Relaxed structures: CdC12

In a sheet of CdC12, every Cd atom was replaced by Na, Mg, Ag or Au. Each began in the structure of CdC12, and the atoms and the in-plane lattice relaxed within its symmetry.

A sheet of CdC12, relaxed in PBEsol (GPAW) (doubtful):
13
Lattice="4.2576 0 0 -2.1288 3.6872 0 0 0 16.7039" pbc="T T F"
C 1.419 0 4.698
C 2.839 0 4.698
C -0.71 1.229 4.698
C 0.71 1.229 4.698
C -1.419 2.458 4.698
C 1.419 2.458 4.698
Cd 0 0 8.352
C 1.419 0 12.006
C 2.839 0 12.006
C -0.71 1.229 12.006
C 0.71 1.229 12.006
C -1.419 2.458 12.006
C 1.419 2.458 12.006

A sheet of NaC12, relaxed in PBEsol (GPAW):
13
Lattice="4.2647 0 0 -2.1324 3.6933 0 0 0 20.7797" pbc="T T F"
C 1.421 0 7.169
C 2.843 0 7.169
C -0.711 1.231 7.169
C 0.711 1.231 7.169
C -1.422 2.462 7.169
C 1.422 2.462 7.169
Na 0 0 10.39
C 1.421 0 13.611
C 2.843 0 13.611
C -0.711 1.231 13.611
C 0.711 1.231 13.611
C -1.422 2.462 13.611
C 1.422 2.462 13.611

A sheet of MgC12, unstable to distortion according to a learned potential, relaxed in PBEsol (GPAW):
13
Lattice="4.2571 0 0 -2.1286 3.6868 0 0 0 20.4729" pbc="T T F"
C 1.419 0 6.702
C 2.838 0 6.702
C -0.709 1.229 6.702
C 0.709 1.229 6.702
C -1.419 2.458 6.702
C 1.419 2.458 6.702
Mg 0 0 10.236
C 1.419 0 13.771
C 2.838 0 13.771
C -0.709 1.229 13.771
C 0.709 1.229 13.771
C -1.419 2.458 13.771
C 1.419 2.458 13.771

A sheet of AgC12, unstable to distortion according to a learned potential, relaxed in PBEsol (GPAW):
13
Lattice="4.2563 0 0 -2.1281 3.6861 0 0 0 20.2841" pbc="T T F"
C 1.419 0 7.153
C 2.837 0 7.153
C -0.71 1.229 7.153
C 0.71 1.229 7.153
C -1.419 2.457 7.153
C 1.419 2.457 7.153
Ag 0 0 10.142
C 1.419 0 13.131
C 2.837 0 13.131
C -0.71 1.229 13.131
C 0.71 1.229 13.131
C -1.419 2.457 13.131
C 1.419 2.457 13.131

A sheet of MgC12, held on the lattice of CdC12, relaxed in PBEsol (GPAW):
13
Lattice="4.26 0 0 -2.13 3.6893 0 0 0 16.7039" pbc="T T F"
C 1.42 0 4.824
C 2.84 0 4.824
C -0.71 1.23 4.824
C 0.71 1.23 4.824
C -1.42 2.46 4.824
C 1.42 2.46 4.824
Mg 0 0 8.352
C 1.42 0 11.88
C 2.84 0 11.88
C -0.71 1.23 11.88
C 0.71 1.23 11.88
C -1.42 2.46 11.88
C 1.42 2.46 11.88
